Ag2PdSb (P-6m2)

This crystal was modelled from Ag2PdSn (P-6m2; itself made from Ag3Sn by substitution) by replacing Sn by Sb.

How was it computed?
The DFT code relaxed the cell in PBEsol, with the DFT code's soft PAW datasets, plane waves to 420 eV, Gaussian smearing of 0.1 eV. A copy was also relaxed with the machine-learned potential PET-OMAD-S.

Computing times, on virtual CPUs of a shared Intel Xeon (Granite Rapids) server
Method | k-points | One run
PBEsol | 16×16×5 | 65 s on 1 CPU
r2SCAN | 16×16×5 | 60 s on 1 CPU
PET-OMAD-S | n/a | under 1 s on 1 CPU
One run is the wall time to compute the 4-atom cell from scratch, at fixed geometry with those k-points, plus any analysis of its bands, orbitals and charges, which differs between methods.

PBEsol: This metal's shear constants change too much with the k-mesh or smearing to give. The plasma energy is the unscreened one, from the bands' slopes on the Fermi surface, which was sampled on a fine grid of its own, and not on the k-mesh. It is not the plasmon's energy, which is shifted by transitions between bands. Among metals that have been measured, Drude fits to optical data mostly come within 10% of such values for simple and noble metals. They are up to about 40% lower for transition metals and their compounds, and lower still for strongly correlated ones. The mean over directions is a root mean square. The product ρλ of resistivity and mean free path follows from the Fermi surface alone, which was sampled on a fine grid of its own, and not on the k-mesh. It assumes one mean free path λ for all electrons, and gives neither ρ nor λ by itself. The smaller it is, the less resistivity a thin film's or wire's surfaces add. As a guide to real films it is rough: among metals that have been measured, fits to resistivity against thickness match it for some, and are larger for most, at times tenfold. The mean over directions is a harmonic one, and can be far from the value in any one direction: here the values in the basal plane and along c differ by a factor of up to 1.9.

Where are the atoms?
The crystal is hexagonal (P-6m2). Its primitive cell in JSON:
{"lattice_angstrom": [[3.0178, 0.0, 0.0], [-1.5089, 2.6135, 0.0], [0.0, 0.0, 9.3663]], "species": ["Pd", "Ag", "Ag", "Sb"], "fractional": [[0.0, 0.0, 0.5], [0.6667, 0.3333, 0.2692], [0.6667, 0.3333, 0.7308], [0.0, 0.0, 0.0]]}

What is known of its stability?
At 0 K, PET-OMAD-S finds a vibration that is very soft or unstable. In PBEsol it is unstable against its elements.

What does the calculation predict?
Method | Formation energy (eV/atom) | Volume per atom (Å³) | Drude plasma energy (mean over directions), in eV | Resistivity times mean free path, ρλ (mean over directions), in 10⁻¹⁶ Ω m²
PBEsol | 0.154 | 18.47 | 7.51 | 9.20
PET-OMAD-S | 0.173 | 18.49 | n/a | n/a

It has no band gap in PBEsol, and the states at the Fermi level are mainly Pd d and Sb p.